Relaxed structures: MgSe

Films of MgSe with (11-20) faces were cut to different thicknesses. Each has the bulk's composition, and bare surfaces. The in-plane lattice was held at the bulk's, and all atoms relaxed.

The (11-20) surface of MgSe (P63mc), 10.6 Å film, relaxed in r2SCAN:
20
Lattice="6.8134 0 0 0 7.3132 0 0 0 21.4446" pbc="T T F"
Se 4.238 1.335 6.374
Se 0.831 5.978 6.374
Mg 6.617 0.864 6.915
Mg 3.21 6.449 6.915
Mg 3.508 2.441 8.543
Mg 0.101 4.873 8.543
Se 0.905 2.414 8.604
Se 4.311 4.899 8.604
Mg 0.082 1.214 10.722
Se 4.301 1.244 10.722
Se 0.894 6.069 10.722
Mg 3.489 6.1 10.722
Se 0.905 2.414 12.841
Se 4.311 4.899 12.841
Mg 3.508 2.441 12.902
Mg 0.101 4.873 12.902
Mg 6.617 0.864 14.53
Mg 3.21 6.449 14.53
Se 4.238 1.335 15.071
Se 0.831 5.978 15.071
